Monoclinic LaLuV2O8 from first principles

LaLuV2O8 was built from LaVO4 (I41/amd) by making a 2 + 2 superlattice of La and Lu (110) planes.

r2SCAN: meta-GGA DFT (VASP), gave the structure
HSE06: hybrid DFT (VASP), at the r2SCAN geometry
PBEsol: plane-wave DFT (VASP), relaxed for itself
PET-MAD-S 1.6: machine-learned potential, relaxed for itself

Computing times, on virtual CPUs of a shared Intel Xeon server
Method | k-points | One run
r2SCAN (VASP) | 4×4×2 | 4.8 min on 16 CPUs
PBEsol (VASP) | 4×4×2 | 3.8 min on 8 CPUs
LAK (VASP) | 4×4×2 | 4.1 min on 12 CPUs
SCAN+rVV10 (VASP) | 4×4×2 | 5.6 min on 16 CPUs
HSE06 (VASP) | 2×2×1 | 4.7 min on 16 CPUs
HSE06+BSE (VASP) | 4×4×2 | 57 min on 16 CPUs
PET-MAD-S 1.6 | n/a | under 1 s on 1 CPU
One run is the wall time to compute the 24-atom cell from scratch, at fixed geometry with those k-points, plus any analysis of its bands, orbitals and charges, which differs between methods. The time of a method with +BSE in its name includes its semilocal bands and screening, but not the run whose gap it borrows.

data_LaLuV2O8
_symmetry_space_group_name_H-M 'P2/c'
_symmetry_Int_Tables_number 13
_cell_length_a 5.981
_cell_length_b 10.342
_cell_length_c 6.011
_cell_angle_alpha 90
_cell_angle_beta 115.4
_cell_angle_gamma 90
loop_
_atom_site_label
_atom_site_fract_x
_atom_site_fract_y
_atom_site_fract_z
O1 0.2664 0.5254 0.3258
O2 0.2415 0.0458 0.6745
O3 0.5719 0.2282 0.0127
O4 0.0902 0.2959 0.0128
V1 0.5 0.1387 0.75
V2 0 0.6133 0.25
Lu1 0.5 0.3795 0.25
La1 0 0.1314 0.25

La has 8 O at 2.42 to 2.54 Å; Lu has 8 O at 2.23 to 2.52 Å; V has 4 O at 1.71 to 1.72 Å.

Property | Method and value
Band gap (eV) | r2SCAN gives 3.32, HSE06 gives 4.47, PBEsol gives 2.91
Formation energy (eV/atom) | r2SCAN gives −3.295, PBEsol gives −3.084
Volume per atom (Å³) | r2SCAN gives 13.99, PBEsol gives 13.79, PET-MAD-S 1.6 gives 13.94
Bulk modulus (GPa) | PET-MAD-S 1.6 gives 115
Harmonic-mean electron mass (m_e) | r2SCAN gives 1.230, PBEsol gives 1.156

In r2SCAN the gap is direct in this ordered cell; the valence edge is mainly O p; the conduction edge is mainly V d.

At 0 K, PET-MAD-S 1.6 finds no imaginary vibration at the zone centre.